Crystal record: Na2ZnGeCl6 (R3)

Na2ZnGeCl6 was derived from K2BeGeCl6 (R3) by replacing Be by Zn, then replacing K by Na.

Method
r2SCAN: meta-GGA DFT (our DFT code), gave the structure
HSE06: hybrid DFT (VASP), relaxed for itself
PBEsol: plane-wave DFT (our DFT code), relaxed for itself

Computing times, on virtual CPUs of a shared AMD EPYC server
Method | k-points | One run
r2SCAN (our DFT code) | 5×5×5 | 69 s on 1 CPU
PBEsol (our DFT code) | 5×5×5 | 41 s on 1 CPU
r2SCAN+SOC (our DFT code) | 5×5×5 | 98 s on 2 CPUs
HSE06 (VASP) | 3×3×3 | not given
One run is the wall time to compute the 10-atom cell from scratch, at fixed geometry with those k-points, plus any analysis of its bands, orbitals and charges, which differs between methods. Semilocal runs correct the energies, forces and stresses of HSE06 (VASP) for a coarse k-mesh, and a single run's time leaves them out.

The HSE06 k-mesh is coarse, which can put its gap about 0.05 eV off.

Structure
The crystal is trigonal (R3). Its primitive cell in fractional coordinates:
a, b, c = 7.685, 7.685, 7.685 Å; α, β, γ = 51.85°, 51.85°, 51.85°
Zn 0.7545 0.7545 0.7545
Cl 0.2824 0.9459 0.5673
Cl 0.9459 0.5673 0.2824
Cl 0.5673 0.2824 0.9459
Cl 0.437 0.75 0.0881
Cl 0.75 0.0881 0.437
Cl 0.0881 0.437 0.75
Na 0.0054 0.0054 0.0054
Na 0.5135 0.5135 0.5135
Ge 0.207 0.207 0.207

Na has 6 Cl at 2.80 to 2.88 Å; Zn has 3 Cl at 2.19 Å; Ge has 3 Cl at 2.39 Å.

Properties
Property | Method and value
Band gap (eV) | r2SCAN gives 4.09, HSE06 gives 4.71, PBEsol gives 3.47
Formation energy (eV/atom) | r2SCAN gives −1.486, HSE06 gives −1.367, PBEsol gives −1.316
Volume per atom (Å³) | r2SCAN gives 25.94, HSE06 gives 27.11, PBEsol gives 25.59
Mean static permittivity | r2SCAN gives 7.2, PBEsol gives 8.2
Bulk modulus (GPa) | PBEsol gives 15
Harmonic-mean electron mass (m_e) | r2SCAN gives 0.852, PBEsol gives 0.814

In r2SCAN the gap is nearly direct; the valence edge is mainly Cl p and Ge s. Local-orbital LDA in the program SIESTA has no result, as it relaxes the crystal to another structure.

Stability
At 0 K, r2SCAN finds no imaginary vibration at the zone centre.